Relaxed structures: AlIn

The crystal structure of AlIn was changed from P4/mmm to CsCl type or CuPt type. The composition was held, and the atoms and the lattice relaxed within each structure's symmetry.

AlIn (P4/mmm), relaxed in PBE (VASP):
{"group": "P4/mmm", "cell": {"a": 3.218, "c": 4.271}, "sites": [["Al", "1d", 0.5, 0.5, 0.5], ["In", "1a", 0, 0, 0]]}

AlIn (P4/mmm), relaxed in PBEsol (our DFT code):
{"group": "P4/mmm", "cell": {"a": 3.166, "c": 4.204}, "sites": [["Al", "1d", 0.5, 0.5, 0.5], ["In", "1a", 0, 0, 0]]}

AlIn (P4/mmm), relaxed in r2SCAN (our DFT code):
{"group": "P4/mmm", "cell": {"a": 3.167, "c": 4.232}, "sites": [["Al", "1d", 0.5, 0.5, 0.5], ["In", "1a", 0, 0, 0]]}

AlIn (Pm-3m), unstable to distortion according to a learned potential, relaxed in PBE (VASP):
{"group": "Pm-3m", "cell": {"a": 3.558}, "sites": [["Al", "1a", 0, 0, 0], ["In", "1b", 0.5, 0.5, 0.5]]}

AlIn (Pm-3m), unstable to distortion according to a learned potential, relaxed in r2SCAN (our DFT code):
{"group": "Pm-3m", "cell": {"a": 3.512}, "sites": [["Al", "1a", 0, 0, 0], ["In", "1b", 0.5, 0.5, 0.5]]}

AlIn (R-3m), unstable to distortion according to a learned potential, relaxed in PBE (VASP):
{"group": "R-3m", "cell": {"a": 3.213, "c": 14.952}, "sites": [["Al", "3a", 0, 0, 0], ["In", "3b", 0, 0, 0.5]]}

AlIn (R-3m), unstable to distortion according to a learned potential, relaxed in r2SCAN (our DFT code):
{"group": "R-3m", "cell": {"a": 3.194, "c": 14.48}, "sites": [["Al", "3a", 0, 0, 0], ["In", "3b", 0, 0, 0.5]]}
